Relaxed structures: HfFeGe

In HfFeGe, a fraction x of the Ge atoms was replaced by Pb. Every composition used one cell of 9 atoms with 3 of these sites, and the atoms and the lattice relaxed.

HfFeGe (P-62m), relaxed in PBE (CP2K):
{"group": "P-62m", "cell": {"a": 6.545, "c": 3.706}, "sites": [["Fe", "3f", 0, 0.2401, 0], ["Ge", "1b", 0, 0, 0.5], ["Ge", "2c", "1/3", "2/3", 0], ["Hf", "3g", 0, 0.5862, 0.5]]}

Hf3Fe3PbGe2 (P-62m), relaxed in PBE (CP2K):
{"group": "P-62m", "cell": {"a": 6.541, "c": 4.022}, "sites": [["Fe", "3f", 0, 0.2591, 0], ["Ge", "2c", "1/3", "2/3", 0], ["Hf", "3g", 0, 0.537, 0.5], ["Pb", "1b", 0, 0, 0.5]]}

Hf3Fe3Pb2Ge (P-6), spin-polarized, relaxed in PBE (CP2K):
{"group": "P-6", "cell": {"a": 7.301, "c": 3.607}, "sites": [["Fe", "3j", 0.3671, 0.06, 0], ["Ge", "1a", 0, 0, 0], ["Hf", "3k", 0.0638, 0.7628, 0.5], ["Pb", "1c", "1/3", "2/3", 0], ["Pb", "1f", "2/3", "1/3", 0.5]]}
